Relaxed structures: In4ZrTe4

A uniaxial stress strained In4ZrTe4 along [001]. Positive strain is tensile. Indices refer to the conventional cell of the ordered crystal (P-1). The atoms and the rest of the lattice relaxed, so that the only stress is the imposed one.

In4ZrTe4 (P-1), relaxed in N12 (VASP):
{"group": "P-1", "cell": {"a": 4.168, "b": 7.405, "c": 9.5, "alpha": 78.73, "beta": 77.4, "gamma": 73.67}, "sites": [["In", "2i", 0.1776, 0.3839, 0.2664], ["In", "2i", 0.4379, 0.7305, 0.3986], ["Te", "2i", 0.1705, 0.9575, 0.6963], ["Te", "2i", 0.3819, 0.2865, 0.9495], ["Zr", "1a", 0, 0, 0]]}

In4ZrTe4 (P-1), -1% uniaxial strain along [001], relaxed in PBEsol (VASP):
{"group": "P-1", "cell": {"a": 4.21, "b": 7.293, "c": 9.442, "alpha": 78.87, "beta": 77.83, "gamma": 73.24}, "sites": [["In", "2i", 0.1822, 0.3896, 0.2595], ["In", "2i", 0.445, 0.7305, 0.4005], ["Te", "2i", 0.1691, 0.9518, 0.6939], ["Te", "2i", 0.3809, 0.2906, 0.9447], ["Zr", "1a", 0, 0, 0]]}

In4ZrTe4 (P-1), -1% uniaxial strain along [001], relaxed in N12 (VASP):
{"group": "P-1", "cell": {"a": 4.167, "b": 7.425, "c": 9.407, "alpha": 78.57, "beta": 77.75, "gamma": 73.77}, "sites": [["In", "2i", 0.1769, 0.3815, 0.2685], ["In", "2i", 0.4397, 0.7288, 0.3996], ["Te", "2i", 0.1691, 0.9596, 0.6945], ["Te", "2i", 0.3815, 0.2866, 0.9495], ["Zr", "1a", 0, 0, 0]]}

In4ZrTe4 (P-1), -1% uniaxial strain along [001], relaxed in r2SCAN (VASP):
{"group": "P-1", "cell": {"a": 4.311, "b": 7.617, "c": 9.651, "alpha": 77.78, "beta": 77.66, "gamma": 73.58}, "sites": [["In", "2i", 0.1919, 0.3694, 0.2532], ["In", "2i", 0.438, 0.7386, 0.3979], ["Te", "2i", 0.1671, 0.9578, 0.698], ["Te", "2i", 0.3874, 0.2801, 0.943], ["Zr", "1a", 0, 0, 0]]}

In4ZrTe4 (P-1), +1% uniaxial strain along [001], relaxed in PBEsol (VASP):
{"group": "P-1", "cell": {"a": 4.223, "b": 7.218, "c": 9.577, "alpha": 79.75, "beta": 78.04, "gamma": 73.05}, "sites": [["In", "2i", 0.1746, 0.3969, 0.2561], ["In", "2i", 0.4392, 0.7339, 0.3981], ["Te", "2i", 0.1742, 0.9468, 0.6967], ["Te", "2i", 0.3811, 0.2904, 0.9455], ["Zr", "1a", 0, 0, 0]]}

In4ZrTe4 (P-1), +1% uniaxial strain along [001], relaxed in N12 (VASP):
{"group": "P-1", "cell": {"a": 4.169, "b": 7.385, "c": 9.561, "alpha": 79.08, "beta": 77.9, "gamma": 73.65}, "sites": [["In", "2i", 0.1732, 0.3861, 0.2643], ["In", "2i", 0.4364, 0.7323, 0.3976], ["Te", "2i", 0.1724, 0.9556, 0.6981], ["Te", "2i", 0.3815, 0.2865, 0.9495], ["Zr", "1a", 0, 0, 0]]}

In4ZrTe4 (P-1), +1% uniaxial strain along [001], relaxed in r2SCAN (VASP):
{"group": "P-1", "cell": {"a": 4.305, "b": 7.569, "c": 9.8, "alpha": 78.95, "beta": 77.91, "gamma": 73.48}, "sites": [["In", "2i", 0.1905, 0.3749, 0.2526], ["In", "2i", 0.4412, 0.7419, 0.3897], ["Te", "2i", 0.1679, 0.9525, 0.7011], ["Te", "2i", 0.3857, 0.2799, 0.9462], ["Zr", "1a", 0, 0, 0]]}

In4ZrTe4 (P-1), +2% uniaxial strain along [001], relaxed in PBEsol (VASP) (doubtful):
{"group": "P-1", "cell": {"a": 4.22, "b": 7.206, "c": 9.613, "alpha": 80.25, "beta": 78.95, "gamma": 73.07}, "sites": [["In", "2i", 0.1794, 0.3992, 0.2546], ["In", "2i", 0.4481, 0.7359, 0.3968], ["Te", "2i", 0.1671, 0.9445, 0.6981], ["Te", "2i", 0.3797, 0.2902, 0.9456], ["Zr", "1a", 0, 0, 0]]}

In4ZrTe4 (P-1), +2% uniaxial strain along [001], relaxed in N12 (VASP):
{"group": "P-1", "cell": {"a": 4.17, "b": 7.367, "c": 9.612, "alpha": 79.47, "beta": 78.58, "gamma": 73.65}, "sites": [["In", "2i", 0.1763, 0.3881, 0.262], ["In", "2i", 0.4422, 0.734, 0.3965], ["Te", "2i", 0.1674, 0.9537, 0.6999], ["Te", "2i", 0.3807, 0.2864, 0.9494], ["Zr", "1a", 0, 0, 0]]}

In4ZrTe4 (P-1), +2% uniaxial strain along [001], relaxed in r2SCAN (VASP):
{"group": "P-1", "cell": {"a": 4.302, "b": 7.557, "c": 9.843, "alpha": 79.45, "beta": 78.72, "gamma": 73.48}, "sites": [["In", "2i", 0.1958, 0.3773, 0.2513], ["In", "2i", 0.4506, 0.744, 0.3867], ["Te", "2i", 0.1609, 0.9501, 0.7027], ["Te", "2i", 0.3841, 0.2798, 0.9467], ["Zr", "1a", 0, 0, 0]]}

In4ZrTe4 (P-1), +2% uniaxial strain along [001], other dimensions held, relaxed in PBEsol (VASP):
{"group": "P-1", "cell": {"a": 4.23, "b": 7.236, "c": 9.69, "alpha": 79.31, "beta": 77.92, "gamma": 73.07}, "sites": [["In", "2i", 0.1753, 0.397, 0.253], ["In", "2i", 0.4367, 0.7362, 0.3964], ["Te", "2i", 0.1751, 0.9458, 0.6991], ["Te", "2i", 0.3822, 0.2898, 0.9448], ["Zr", "1a", 0, 0, 0]]}
